Relaxed structures from a DFT study of Bi on S's site in MoS2 (P63/mmc)

They can include metastable forms and reference structures, such as a clean host or a free molecule. Learned potentials proposed many of the starting structures, and made any amorphous part.

A periodic cell (BiMo18S35, charge -1), relaxed in r2SCAN+rVV10:
54
Lattice="9.5196 0 0 4.7598 8.2442 0 0 0 12.4361" pbc="T T T"
S 1.588 0.916 1.514
S 4.761 0.913 1.513
S 7.936 0.915 1.514
S 3.178 3.663 1.514
S 6.347 3.662 1.513
S 9.523 3.662 1.514
S 4.762 6.409 1.513
S 7.936 6.411 1.512
S 11.107 6.411 1.512
Mo 3.175 1.827 3.067
Mo 6.341 1.827 3.066
Mo 9.517 1.826 3.071
Mo 4.76 4.576 3.069
Mo 7.928 4.576 3.064
Mo 11.108 4.576 3.066
Mo 6.345 7.319 3.064
Mo 9.517 7.321 3.071
Mo 12.691 7.317 3.065
S 1.597 0.907 4.616
S 4.763 0.913 4.625
S 7.926 0.907 4.616
S 3.18 3.664 4.624
S 6.347 3.663 4.624
S 9.521 3.672 4.614
S 4.763 6.408 4.625
S 7.935 6.409 4.623
S 11.11 6.409 4.625
Bi 9.524 1.835 7.29
S 3.173 1.823 7.826
S 6.343 1.828 7.823
S 4.756 4.574 7.824
S 7.925 4.59 7.84
S 11.103 4.583 7.83
S 6.352 7.309 7.837
S 12.689 7.319 7.827
S 9.519 7.324 7.852
Mo 1.63 0.889 9.397
Mo 4.768 0.925 9.392
Mo 7.906 0.899 9.393
Mo 3.18 3.665 9.375
Mo 6.341 3.667 9.378
Mo 9.521 3.713 9.399
Mo 4.762 6.402 9.379
Mo 7.934 6.412 9.404
Mo 11.118 6.413 9.395
S 3.183 1.837 10.94
S 6.342 1.84 10.941
S 9.522 1.829 10.87
S 4.755 4.571 10.932
S 7.91 4.574 10.944
S 11.122 4.579 10.941
S 6.332 7.306 10.944
S 9.525 7.33 10.941
S 12.702 7.314 10.943

A periodic cell (BiMo18S35, charge +1), relaxed in r2SCAN+rVV10:
54
Lattice="9.5196 0 0 4.7598 8.2442 0 0 0 12.4361" pbc="T T T"
S 1.586 0.916 1.523
S 4.761 0.917 1.526
S 7.926 0.917 1.526
S 3.178 3.669 1.529
S 6.34 3.664 1.529
S 9.52 3.669 1.524
S 4.756 6.409 1.525
S 7.936 6.412 1.526
S 11.102 6.413 1.531
Mo 3.169 1.831 3.077
Mo 6.332 1.833 3.081
Mo 9.511 1.829 3.072
Mo 4.754 4.58 3.084
Mo 7.921 4.579 3.076
Mo 11.103 4.578 3.08
Mo 6.338 7.319 3.072
Mo 9.511 7.328 3.083
Mo 12.685 7.321 3.078
S 1.594 0.918 4.61
S 4.754 0.921 4.634
S 7.924 0.918 4.615
S 3.175 3.667 4.632
S 6.342 3.67 4.633
S 9.516 3.668 4.611
S 4.76 6.42 4.632
S 7.928 6.419 4.631
S 11.104 6.42 4.633
Bi 9.506 1.826 7.227
S 3.175 1.831 7.823
S 6.344 1.82 7.824
S 4.757 4.566 7.84
S 11.114 4.56 7.837
S 6.329 7.345 7.84
S 9.525 7.321 7.843
S 12.697 7.329 7.825
S 7.943 4.541 7.852
Mo 1.631 0.926 9.398
Mo 4.766 0.921 9.383
Mo 7.915 0.909 9.385
Mo 6.349 3.641 9.377
Mo 3.179 3.651 9.388
Mo 9.55 3.706 9.422
Mo 4.757 6.422 9.37
Mo 7.942 6.412 9.37
Mo 11.12 6.41 9.378
S 6.343 1.833 10.936
S 9.524 1.829 10.881
S 4.765 4.585 10.912
S 7.924 4.589 10.934
S 6.354 7.321 10.924
S 9.52 7.322 10.924
S 12.698 7.32 10.932
S 3.186 1.829 10.952
S 11.131 4.595 10.954

A periodic cell (BiMo18S35, charge +1, atomic moments summing to 1.8 μB), relaxed in r2SCAN+rVV10:
54
Lattice="9.5196 0 0 4.7598 8.2442 0 0 0 12.4361" pbc="T T T"
S 1.591 0.914 1.503
S 4.761 0.912 1.502
S 7.936 0.913 1.503
S 3.18 3.662 1.503
S 6.346 3.661 1.5
S 9.524 3.663 1.501
S 4.763 6.406 1.501
S 7.938 6.412 1.502
S 11.108 6.41 1.502
Mo 6.338 1.83 3.05
Mo 9.518 1.826 3.049
Mo 7.925 4.577 3.046
Mo 6.344 7.315 3.049
Mo 12.692 7.314 3.05
Mo 3.177 1.83 3.053
Mo 4.759 4.574 3.056
Mo 11.112 4.577 3.05
Mo 9.519 7.322 3.057
S 1.597 0.907 4.59
S 4.763 0.915 4.612
S 7.922 0.907 4.589
S 3.179 3.665 4.612
S 6.347 3.664 4.61
S 9.519 3.677 4.586
S 4.763 6.408 4.611
S 7.935 6.409 4.61
S 11.111 6.41 4.611
Bi 9.515 1.835 7.22
S 6.351 1.821 7.834
S 11.107 4.569 7.847
S 12.691 7.319 7.835
S 3.152 1.832 7.851
S 4.758 4.575 7.853
S 7.941 4.559 7.856
S 6.331 7.335 7.857
S 9.515 7.322 7.853
Mo 1.611 0.909 9.445
Mo 4.763 0.919 9.399
Mo 7.942 0.902 9.409
Mo 6.349 3.648 9.394
Mo 3.169 3.663 9.404
Mo 9.544 3.7 9.439
Mo 4.749 6.42 9.398
Mo 7.933 6.41 9.403
Mo 11.111 6.413 9.404
S 6.346 1.825 10.948
S 9.519 1.833 10.921
S 4.763 4.577 10.937
S 9.516 7.327 10.944
S 3.186 1.833 10.967
S 7.921 4.576 10.959
S 11.12 4.59 10.969
S 6.343 7.316 10.966
S 12.687 7.321 10.954

A periodic cell (BiMo18S35, atomic moments summing to 0.9 μB), relaxed in r2SCAN+rVV10:
54
Lattice="9.5196 0 0 4.7598 8.2442 0 0 0 12.4361" pbc="T T T"
S 1.591 0.914 1.514
S 4.762 0.913 1.513
S 7.935 0.914 1.513
S 3.181 3.662 1.515
S 6.348 3.661 1.512
S 9.525 3.662 1.512
S 4.764 6.407 1.512
S 7.937 6.41 1.512
S 11.107 6.409 1.513
Mo 3.176 1.828 3.067
Mo 6.339 1.828 3.065
Mo 9.518 1.825 3.066
Mo 4.761 4.575 3.068
Mo 7.928 4.575 3.063
Mo 11.11 4.575 3.066
Mo 6.345 7.316 3.063
Mo 9.518 7.322 3.07
Mo 12.692 7.316 3.063
S 1.597 0.908 4.608
S 4.763 0.914 4.623
S 7.925 0.907 4.607
S 3.182 3.665 4.622
S 6.348 3.664 4.621
S 9.521 3.669 4.605
S 4.764 6.408 4.621
S 7.936 6.41 4.621
S 11.111 6.412 4.621
Bi 9.514 1.824 7.237
S 3.172 1.83 7.818
S 6.34 1.823 7.813
S 4.755 4.571 7.828
S 7.934 4.56 7.838
S 11.109 4.568 7.825
S 6.335 7.331 7.834
S 9.518 7.322 7.84
S 12.689 7.322 7.816
Mo 1.63 0.915 9.395
Mo 4.765 0.921 9.379
Mo 7.91 0.904 9.378
Mo 6.346 3.649 9.37
Mo 3.176 3.657 9.377
Mo 9.539 3.702 9.404
Mo 4.754 6.415 9.368
Mo 7.935 6.41 9.378
Mo 11.116 6.41 9.378
S 3.185 1.833 10.943
S 6.343 1.833 10.932
S 9.52 1.827 10.873
S 4.761 4.578 10.913
S 7.921 4.578 10.932
S 11.123 4.585 10.943
S 6.342 7.317 10.928
S 9.519 7.324 10.925
S 12.696 7.319 10.93

A periodic cell (BiMo38S75, charge +1, atomic moments summing to 1.8 μB), relaxed in r2SCAN+rVV10:
114
Lattice="-11.1062 -8.2442 0 1.5866 -13.7404 0 -3.1732 -5.4962 12.4361" pbc="T T T"
S -7.929 -21.074 1.567
S -9.522 -18.315 1.562
S -6.337 -18.317 1.574
S -7.93 -15.564 1.578
S -4.761 -15.572 1.586
S -1.594 -15.582 1.579
S -9.521 -12.828 1.587
S -6.35 -12.825 1.588
S -3.187 -12.828 1.579
S -0.009 -12.83 1.564
S -11.108 -10.09 1.573
S -7.931 -10.084 1.583
S -4.768 -10.077 1.587
S -1.601 -10.072 1.569
S -6.34 -7.331 1.582
S -3.178 -7.326 1.587
S -0.006 -7.32 1.577
S -4.758 -4.583 1.589
S -1.59 -4.583 1.587
Mo -9.523 -20.152 3.11
Mo -6.342 -20.149 3.123
Mo -7.927 -17.4 3.118
Mo -4.758 -17.403 3.139
Mo -9.522 -14.659 3.137
Mo -6.347 -14.655 3.141
Mo -3.174 -14.656 3.137
Mo -0.003 -14.667 3.12
Mo -11.109 -11.914 3.14
Mo -7.936 -11.912 3.142
Mo -4.765 -11.909 3.141
Mo -1.599 -11.905 3.118
Mo -9.524 -9.17 3.124
Mo -6.352 -9.16 3.141
Mo -3.18 -9.159 3.136
Mo -0.011 -9.156 3.117
Mo -4.762 -6.412 3.143
Mo -1.591 -6.412 3.14
Mo -3.175 -3.666 3.142
S -9.524 -18.306 4.648
S -7.93 -21.071 4.657
S -6.349 -18.319 4.684
S -3.175 -18.32 4.699
S -11.11 -15.578 4.688
S -7.934 -15.577 4.689
S -4.758 -15.571 4.695
S -1.585 -15.57 4.69
S -9.524 -12.83 4.697
S -6.349 -12.825 4.698
S -3.172 -12.821 4.689
S -0.016 -12.829 4.652
S -11.111 -10.078 4.686
S -7.942 -10.076 4.692
S -4.764 -10.075 4.696
S -1.59 -10.077 4.681
S -6.354 -7.325 4.694
S -3.176 -7.33 4.697
S -1.588 -4.582 4.698
Bi -9.533 -20.127 7.256
S -4.771 -17.408 7.845
S -1.592 -17.407 7.84
S -12.694 -14.657 7.836
S -9.52 -14.654 7.848
S -6.346 -14.656 7.838
S -3.169 -14.659 7.845
S -11.108 -11.907 7.849
S -7.935 -11.907 7.837
S -4.748 -11.909 7.831
S -6.356 -9.161 7.837
S -3.166 -9.164 7.836
S -4.775 -6.416 7.833
S -11.098 -22.915 7.863
S -6.397 -20.152 7.867
S -11.091 -17.404 7.852
S -7.932 -17.393 7.858
S -1.54 -11.918 7.859
S -9.545 -9.158 7.862
Mo -9.527 -23.826 9.419
Mo -12.683 -18.318 9.399
Mo -9.512 -18.274 9.441
Mo -6.357 -18.31 9.411
Mo -3.179 -18.325 9.389
Mo -11.111 -15.564 9.403
Mo -7.928 -15.559 9.407
Mo -4.759 -15.569 9.393
Mo -1.592 -15.584 9.407
Mo -12.699 -12.829 9.394
Mo -9.518 -12.824 9.396
Mo -6.339 -12.821 9.386
Mo -3.168 -12.824 9.396
Mo -7.935 -10.083 9.399
Mo -4.759 -10.076 9.383
Mo -6.357 -7.33 9.394
Mo -3.179 -7.327 9.385
Mo -11.1 -21.114 9.456
Mo -7.946 -21.105 9.461
S -4.757 -17.4 10.948
S -1.598 -17.421 10.95
S -12.706 -14.656 10.946
S -3.179 -14.651 10.949
S -6.338 -14.641 10.948
S -7.925 -11.913 10.946
S -4.756 -11.903 10.94
S -6.344 -9.163 10.941
S -3.177 -9.157 10.936
S -4.767 -6.418 10.94
S -11.12 -22.936 10.988
S -7.925 -22.929 10.986
S -6.344 -20.152 10.972
S -12.699 -20.146 10.965
S -9.522 -20.144 10.95
S -11.128 -17.386 10.969
S -7.911 -17.379 10.977
S -9.523 -14.647 10.954
S -11.111 -11.927 10.955

A periodic cell (BiMo38S75, charge -1), relaxed in r2SCAN+rVV10:
114
Lattice="-11.1062 -8.2442 0 1.5866 -13.7404 0 -3.1732 -5.4962 12.4361" pbc="T T T"
S -7.932 -21.072 1.554
S -9.522 -18.319 1.553
S -6.341 -18.319 1.557
S -7.932 -15.568 1.559
S -4.761 -15.572 1.564
S -1.592 -15.579 1.562
S -9.521 -12.827 1.567
S -6.348 -12.826 1.565
S -3.181 -12.826 1.562
S -0.005 -12.828 1.554
S -11.107 -10.086 1.557
S -7.931 -10.082 1.561
S -4.764 -10.077 1.567
S -1.595 -10.074 1.557
S -6.342 -7.331 1.562
S -3.176 -7.328 1.568
S -0.004 -7.325 1.561
S -4.759 -4.582 1.567
S -1.589 -4.583 1.567
Mo -9.521 -20.153 3.107
Mo -6.341 -20.15 3.109
Mo -7.928 -17.401 3.107
Mo -4.758 -17.404 3.12
Mo -9.52 -14.659 3.121
Mo -6.346 -14.656 3.122
Mo -3.173 -14.656 3.12
Mo -0.001 -14.664 3.109
Mo -11.107 -11.912 3.122
Mo -7.934 -11.91 3.123
Mo -4.763 -11.909 3.123
Mo -1.595 -11.906 3.109
Mo -9.52 -9.168 3.109
Mo -6.349 -9.16 3.122
Mo -3.177 -9.16 3.122
Mo -0.007 -9.157 3.109
Mo -4.76 -6.412 3.124
Mo -1.588 -6.412 3.124
Mo -3.174 -3.666 3.124
S -7.923 -21.077 4.651
S -9.521 -18.309 4.65
S -6.347 -18.321 4.672
S -3.175 -18.321 4.681
S -11.108 -15.577 4.676
S -7.933 -15.577 4.675
S -4.759 -15.573 4.679
S -1.586 -15.573 4.676
S -9.522 -12.829 4.679
S -6.348 -12.827 4.681
S -3.175 -12.824 4.676
S -0.014 -12.833 4.651
S -11.107 -10.079 4.673
S -7.938 -10.079 4.676
S -4.764 -10.077 4.68
S -1.59 -10.078 4.673
S -6.35 -7.328 4.677
S -3.176 -7.33 4.681
S -1.588 -4.583 4.682
Bi -9.519 -20.151 7.33
S -11.109 -22.907 7.846
S -6.341 -20.152 7.846
S -11.11 -17.4 7.846
S -7.929 -17.398 7.847
S -4.754 -17.4 7.838
S -1.585 -17.404 7.837
S -12.694 -14.658 7.837
S -9.52 -14.661 7.846
S -6.345 -14.655 7.839
S -3.169 -14.652 7.844
S -11.106 -11.916 7.839
S -7.936 -11.911 7.839
S -4.763 -11.904 7.838
S -1.594 -11.907 7.846
S -9.518 -9.165 7.847
S -6.353 -9.158 7.846
S -3.181 -9.156 7.838
S -4.762 -6.41 7.837
Mo -9.52 -23.832 9.396
Mo -11.148 -21.091 9.421
Mo -7.892 -21.093 9.424
Mo -12.707 -18.314 9.396
Mo -9.521 -18.273 9.424
Mo -6.335 -18.315 9.397
Mo -3.171 -18.32 9.392
Mo -11.116 -15.566 9.403
Mo -7.927 -15.566 9.404
Mo -4.757 -15.57 9.393
Mo -1.59 -15.582 9.402
Mo -12.696 -12.829 9.393
Mo -9.521 -12.83 9.396
Mo -6.348 -12.824 9.393
Mo -3.185 -12.82 9.403
Mo -7.933 -10.088 9.404
Mo -4.765 -10.074 9.395
Mo -6.339 -7.326 9.403
Mo -3.177 -7.326 9.393
S -9.52 -20.152 10.9
S -11.104 -22.924 10.961
S -7.936 -22.926 10.963
S -12.714 -20.137 10.962
S -6.326 -20.137 10.963
S -11.131 -17.394 10.963
S -7.909 -17.393 10.963
S -4.751 -17.399 10.95
S -1.587 -17.411 10.95
S -12.7 -14.653 10.952
S -9.52 -14.656 10.953
S -6.339 -14.65 10.952
S -3.174 -14.655 10.952
S -11.108 -11.918 10.951
S -7.934 -11.918 10.953
S -4.769 -11.903 10.952
S -6.347 -9.161 10.953
S -3.182 -9.154 10.951
S -4.755 -6.408 10.951

A periodic cell (BiMo38S75, atomic moments summing to 0.9 μB), relaxed in r2SCAN+rVV10:
114
Lattice="-11.1062 -8.2442 0 1.5866 -13.7404 0 -3.1732 -5.4962 12.4361" pbc="T T T"
S -7.929 -21.072 1.548
S -0.007 -12.828 1.549
S -9.522 -18.316 1.551
S -6.34 -18.316 1.555
S -7.931 -15.566 1.562
S -4.761 -15.571 1.566
S -1.593 -15.58 1.56
S -9.521 -12.828 1.568
S -6.349 -12.826 1.567
S -3.184 -12.826 1.561
S -11.107 -10.088 1.554
S -7.929 -10.084 1.56
S -4.764 -10.076 1.567
S -1.597 -10.071 1.555
S -6.34 -7.33 1.56
S -3.175 -7.327 1.568
S -0.005 -7.323 1.563
S -4.759 -4.581 1.567
S -1.59 -4.584 1.568
Mo -9.521 -20.154 3.099
Mo -6.34 -20.149 3.105
Mo -7.927 -17.402 3.106
Mo -4.758 -17.403 3.12
Mo -9.521 -14.66 3.122
Mo -6.347 -14.656 3.124
Mo -3.174 -14.656 3.119
Mo -0.002 -14.666 3.104
Mo -11.108 -11.914 3.121
Mo -7.935 -11.912 3.123
Mo -4.764 -11.909 3.122
Mo -1.597 -11.905 3.104
Mo -9.52 -9.17 3.104
Mo -6.35 -9.16 3.12
Mo -3.178 -9.159 3.121
Mo -0.009 -9.158 3.107
Mo -4.761 -6.412 3.123
Mo -1.59 -6.413 3.125
Mo -3.175 -3.667 3.123
S -7.922 -21.077 4.641
S -9.521 -18.312 4.645
S -0.014 -12.833 4.641
S -6.346 -18.321 4.67
S -3.175 -18.32 4.68
S -11.109 -15.578 4.676
S -7.933 -15.577 4.676
S -4.758 -15.572 4.678
S -1.584 -15.572 4.673
S -9.522 -12.829 4.679
S -6.348 -12.825 4.681
S -3.174 -12.822 4.673
S -11.108 -10.078 4.668
S -7.939 -10.076 4.673
S -4.764 -10.075 4.678
S -1.591 -10.078 4.67
S -6.351 -7.326 4.673
S -3.177 -7.33 4.68
S -1.588 -4.581 4.681
Bi -9.526 -20.176 7.266
S -11.109 -22.883 7.84
S -6.332 -20.147 7.841
S -4.761 -17.408 7.834
S -1.585 -17.402 7.824
S -12.689 -14.664 7.824
S -9.52 -14.666 7.829
S -6.35 -14.663 7.826
S -3.176 -14.656 7.834
S -11.108 -11.904 7.826
S -7.939 -11.904 7.822
S -4.766 -11.908 7.828
S -1.605 -11.907 7.839
S -6.349 -9.157 7.833
S -3.174 -9.165 7.833
S -9.527 -9.134 7.843
S -4.757 -6.413 7.829
S -11.099 -17.438 7.853
S -7.934 -17.432 7.853
Mo -9.524 -23.814 9.386
Mo -11.157 -21.065 9.423
Mo -7.889 -21.055 9.427
Mo -12.705 -18.332 9.398
Mo -9.513 -18.31 9.445
Mo -6.335 -18.328 9.401
Mo -3.166 -18.32 9.383
Mo -11.107 -15.577 9.386
Mo -7.931 -15.574 9.389
Mo -4.762 -15.572 9.384
Mo -1.591 -15.576 9.389
Mo -12.692 -12.827 9.377
Mo -9.522 -12.826 9.376
Mo -6.354 -12.825 9.377
Mo -3.191 -12.825 9.395
Mo -7.934 -10.077 9.387
Mo -4.766 -10.077 9.385
Mo -6.333 -7.327 9.396
Mo -3.17 -7.328 9.381
S -9.523 -20.161 10.927
S -4.748 -17.4 10.943
S -1.582 -17.409 10.938
S -12.691 -14.656 10.935
S -9.521 -14.655 10.935
S -6.348 -14.653 10.938
S -3.179 -14.661 10.942
S -11.107 -11.911 10.931
S -7.939 -11.911 10.934
S -4.779 -11.908 10.941
S -6.348 -9.165 10.942
S -3.184 -9.157 10.941
S -4.746 -6.409 10.942
S -11.109 -22.916 10.953
S -7.935 -22.912 10.951
S -12.728 -20.145 10.967
S -6.315 -20.144 10.97
S -11.12 -17.398 10.964
S -7.919 -17.393 10.968

A periodic cell (BiMo18S35, charge +1, net moment 2 μB), relaxed in HSE06:
54
Lattice="9.5196 0 0 4.7598 8.2442 0 0 0 12.4361" pbc="T T T"
S 1.59 0.913 1.541
S 4.762 0.913 1.541
S 7.933 0.912 1.544
S 3.18 3.662 1.54
S 6.342 3.659 1.539
S 9.523 3.663 1.538
S 4.76 6.404 1.539
S 7.936 6.411 1.538
S 11.108 6.41 1.541
Mo 3.176 1.829 3.072
Mo 6.338 1.83 3.075
Mo 9.517 1.826 3.071
Mo 4.758 4.573 3.077
Mo 7.924 4.576 3.067
Mo 11.11 4.575 3.071
Mo 6.343 7.314 3.069
Mo 9.517 7.321 3.077
Mo 12.692 7.313 3.074
S 1.599 0.905 4.592
S 4.76 0.914 4.61
S 7.927 0.908 4.596
S 3.179 3.663 4.609
S 6.346 3.665 4.609
S 9.518 3.675 4.588
S 4.764 6.405 4.61
S 7.933 6.408 4.606
S 11.109 6.408 4.608
Bi 9.511 1.836 7.177
S 3.141 1.826 7.848
S 6.367 1.836 7.839
S 9.516 7.322 7.846
S 12.712 7.328 7.842
S 4.756 4.574 7.859
S 7.933 4.564 7.854
S 11.094 4.558 7.852
S 6.33 7.328 7.852
Mo 1.601 0.888 9.423
Mo 4.765 0.92 9.367
Mo 7.964 0.92 9.402
Mo 3.165 3.655 9.381
Mo 6.355 3.655 9.38
Mo 9.514 3.705 9.425
Mo 4.759 6.421 9.382
Mo 7.935 6.412 9.379
Mo 11.114 6.413 9.372
S 3.187 1.826 10.924
S 6.349 1.823 10.911
S 9.528 1.836 10.908
S 4.761 4.576 10.898
S 7.919 4.589 10.936
S 11.12 4.595 10.929
S 6.353 7.311 10.937
S 9.524 7.332 10.898
S 12.687 7.325 10.916

A periodic cell (BiMo18S35, net moment 1 μB), relaxed in HSE06:
54
Lattice="9.5196 0 0 4.7598 8.2442 0 0 0 12.4361" pbc="T T T"
S 1.589 0.913 1.533
S 4.76 0.911 1.533
S 7.933 0.913 1.532
S 3.18 3.663 1.534
S 6.345 3.662 1.531
S 9.523 3.662 1.532
S 4.763 6.406 1.53
S 7.936 6.41 1.531
S 11.106 6.409 1.532
Mo 3.177 1.829 3.066
Mo 6.339 1.829 3.064
Mo 9.517 1.825 3.065
Mo 4.761 4.575 3.07
Mo 7.927 4.576 3.063
Mo 11.111 4.576 3.065
Mo 6.345 7.316 3.063
Mo 9.518 7.322 3.071
Mo 12.692 7.314 3.062
S 1.597 0.905 4.587
S 4.762 0.914 4.604
S 7.922 0.904 4.585
S 3.18 3.663 4.605
S 6.347 3.662 4.604
S 9.52 3.671 4.586
S 4.763 6.407 4.604
S 7.934 6.408 4.604
S 11.11 6.409 4.604
Bi 9.509 1.813 7.258
S 3.175 1.834 7.834
S 6.336 1.822 7.825
S 4.76 4.574 7.845
S 11.11 4.566 7.842
S 6.337 7.341 7.849
S 12.685 7.323 7.829
S 7.942 4.556 7.853
S 9.518 7.322 7.851
Mo 1.633 0.929 9.402
Mo 4.764 0.919 9.377
Mo 7.905 0.906 9.378
Mo 6.351 3.644 9.369
Mo 3.177 3.657 9.377
Mo 9.546 3.695 9.414
Mo 4.752 6.421 9.366
Mo 7.934 6.41 9.374
Mo 11.114 6.409 9.376
S 3.192 1.836 10.929
S 6.34 1.832 10.916
S 9.518 1.826 10.87
S 4.767 4.581 10.89
S 7.925 4.581 10.917
S 11.126 4.588 10.93
S 6.343 7.32 10.909
S 9.519 7.322 10.903
S 12.696 7.318 10.911

A periodic cell (BiMo18S35, charge -1), relaxed in HSE06:
54
Lattice="9.5196 0 0 4.7598 8.2442 0 0 0 12.4361" pbc="T T T"
S 1.587 0.915 1.535
S 4.76 0.912 1.534
S 7.934 0.914 1.535
S 3.177 3.662 1.535
S 6.346 3.661 1.534
S 9.521 3.66 1.534
S 4.76 6.407 1.534
S 7.934 6.41 1.533
S 11.106 6.409 1.533
Mo 3.174 1.827 3.068
Mo 6.34 1.828 3.067
Mo 9.517 1.825 3.072
Mo 4.759 4.575 3.071
Mo 7.928 4.576 3.066
Mo 11.108 4.575 3.068
Mo 6.345 7.318 3.066
Mo 9.518 7.322 3.072
Mo 12.691 7.317 3.066
S 1.596 0.906 4.597
S 4.761 0.913 4.607
S 7.924 0.906 4.597
S 3.178 3.662 4.607
S 6.346 3.662 4.606
S 9.52 3.671 4.595
S 4.762 6.407 4.607
S 7.934 6.408 4.605
S 11.109 6.408 4.606
Bi 9.525 1.835 7.352
S 3.179 1.825 7.841
S 6.341 1.828 7.839
S 4.758 4.576 7.841
S 11.106 4.586 7.845
S 12.689 7.318 7.842
S 7.925 4.593 7.854
S 6.356 7.309 7.853
S 9.519 7.324 7.867
Mo 1.631 0.891 9.392
Mo 4.767 0.923 9.389
Mo 7.904 0.898 9.39
Mo 3.181 3.665 9.373
Mo 6.342 3.665 9.376
Mo 9.522 3.715 9.395
Mo 4.762 6.404 9.376
Mo 7.934 6.412 9.401
Mo 11.117 6.413 9.392
S 3.185 1.84 10.919
S 6.342 1.841 10.92
S 9.523 1.831 10.851
S 4.757 4.573 10.908
S 7.911 4.575 10.922
S 11.125 4.581 10.92
S 6.334 7.308 10.923
S 9.526 7.33 10.919
S 12.703 7.314 10.922

A periodic cell (BiMo18S35, charge +1), relaxed in HSE06:
54
Lattice="9.5196 0 0 4.7598 8.2442 0 0 0 12.4361" pbc="T T T"
S 1.584 0.915 1.542
S 4.759 0.916 1.545
S 7.924 0.915 1.545
S 3.177 3.668 1.548
S 6.338 3.663 1.548
S 9.519 3.668 1.543
S 4.755 6.408 1.544
S 7.934 6.41 1.545
S 11.1 6.412 1.55
Mo 3.169 1.831 3.077
Mo 6.332 1.833 3.081
Mo 9.511 1.829 3.072
Mo 4.754 4.579 3.084
Mo 7.921 4.579 3.076
Mo 11.103 4.578 3.08
Mo 6.338 7.319 3.072
Mo 9.511 7.328 3.083
Mo 12.685 7.321 3.078
S 1.593 0.917 4.591
S 4.752 0.92 4.615
S 7.922 0.917 4.596
S 3.173 3.666 4.613
S 6.341 3.669 4.614
S 9.514 3.667 4.592
S 4.758 6.418 4.613
S 7.926 6.418 4.612
S 11.102 6.419 4.614
Bi 9.508 1.827 7.245
S 3.177 1.833 7.842
S 6.345 1.822 7.843
S 12.698 7.33 7.844
S 7.945 4.542 7.871
S 4.758 4.567 7.859
S 11.115 4.561 7.856
S 6.331 7.346 7.859
S 9.527 7.322 7.862
Mo 1.631 0.926 9.398
Mo 4.766 0.921 9.383
Mo 7.916 0.909 9.385
Mo 6.349 3.642 9.377
Mo 3.179 3.651 9.388
Mo 9.55 3.706 9.422
Mo 4.758 6.422 9.37
Mo 7.942 6.412 9.37
Mo 11.121 6.41 9.378
S 3.187 1.831 10.933
S 6.345 1.834 10.917
S 9.525 1.831 10.862
S 4.766 4.586 10.893
S 7.925 4.591 10.915
S 11.133 4.596 10.935
S 6.356 7.322 10.905
S 9.521 7.323 10.905
S 12.699 7.321 10.914

A periodic cell (BiMo18S35, charge +1, net moment 2 μB), relaxed in DD-RSH-CAM:
54
Lattice="9.5196 0 0 4.7598 8.2442 0 0 0 12.4361" pbc="T T T"
S 1.59 0.913 1.524
S 4.76 0.912 1.525
S 7.935 0.912 1.525
S 3.179 3.662 1.525
S 6.345 3.659 1.522
S 9.523 3.662 1.522
S 4.762 6.405 1.523
S 7.937 6.411 1.523
S 11.108 6.409 1.524
Mo 7.926 4.576 3.049
Mo 3.174 1.828 3.055
Mo 6.338 1.828 3.053
Mo 9.516 1.825 3.053
Mo 4.758 4.574 3.057
Mo 11.109 4.575 3.053
Mo 6.343 7.315 3.052
Mo 9.517 7.321 3.058
Mo 12.691 7.314 3.053
S 1.596 0.907 4.575
S 4.761 0.914 4.591
S 7.923 0.907 4.574
S 3.179 3.664 4.591
S 6.347 3.664 4.589
S 9.518 3.675 4.57
S 4.762 6.407 4.591
S 7.934 6.408 4.589
S 11.11 6.41 4.59
Bi 9.513 1.838 7.223
S 3.15 1.831 7.871
S 6.354 1.823 7.854
S 4.757 4.575 7.874
S 7.94 4.562 7.874
S 11.107 4.569 7.868
S 6.331 7.333 7.875
S 9.515 7.322 7.873
S 12.694 7.318 7.855
Mo 1.612 0.902 9.445
Mo 4.764 0.921 9.396
Mo 7.948 0.904 9.409
Mo 3.169 3.663 9.402
Mo 6.35 3.651 9.392
Mo 9.54 3.707 9.438
Mo 4.751 6.419 9.397
Mo 7.934 6.411 9.401
Mo 11.113 6.414 9.401
S 3.187 1.833 10.945
S 6.348 1.826 10.924
S 9.522 1.836 10.902
S 4.764 4.578 10.914
S 7.92 4.578 10.94
S 11.123 4.593 10.947
S 6.345 7.314 10.948
S 9.517 7.328 10.92
S 12.688 7.322 10.932

A periodic cell (BiMo18S35, net moment 1 μB), relaxed in DD-RSH-CAM:
54
Lattice="9.5196 0 0 4.7598 8.2442 0 0 0 12.4361" pbc="T T T"
S 1.59 0.913 1.533
S 4.76 0.911 1.533
S 7.934 0.913 1.532
S 3.18 3.663 1.534
S 6.346 3.662 1.531
S 9.523 3.662 1.532
S 4.763 6.406 1.53
S 7.936 6.41 1.531
S 11.106 6.409 1.532
Mo 3.177 1.829 3.066
Mo 6.339 1.829 3.063
Mo 9.517 1.825 3.064
Mo 4.761 4.575 3.069
Mo 7.927 4.576 3.062
Mo 11.111 4.575 3.064
Mo 6.345 7.315 3.062
Mo 9.518 7.322 3.07
Mo 12.692 7.314 3.062
S 1.598 0.905 4.586
S 4.762 0.914 4.603
S 7.922 0.904 4.584
S 3.18 3.663 4.604
S 6.347 3.663 4.603
S 9.52 3.671 4.584
S 4.763 6.407 4.603
S 7.934 6.409 4.603
S 11.11 6.409 4.603
Bi 9.511 1.815 7.249
S 3.175 1.833 7.836
S 6.337 1.822 7.827
S 4.759 4.574 7.847
S 11.11 4.566 7.844
S 12.685 7.323 7.831
S 7.941 4.557 7.855
S 6.336 7.34 7.851
S 9.518 7.322 7.853
Mo 1.633 0.926 9.403
Mo 4.764 0.92 9.378
Mo 7.905 0.905 9.38
Mo 6.35 3.644 9.369
Mo 3.176 3.656 9.378
Mo 9.545 3.699 9.415
Mo 4.752 6.42 9.366
Mo 7.934 6.41 9.376
Mo 11.115 6.409 9.377
S 3.192 1.836 10.93
S 6.34 1.832 10.916
S 9.518 1.826 10.866
S 4.766 4.581 10.891
S 7.923 4.581 10.917
S 11.127 4.589 10.931
S 6.343 7.319 10.91
S 9.519 7.323 10.903
S 12.696 7.318 10.913
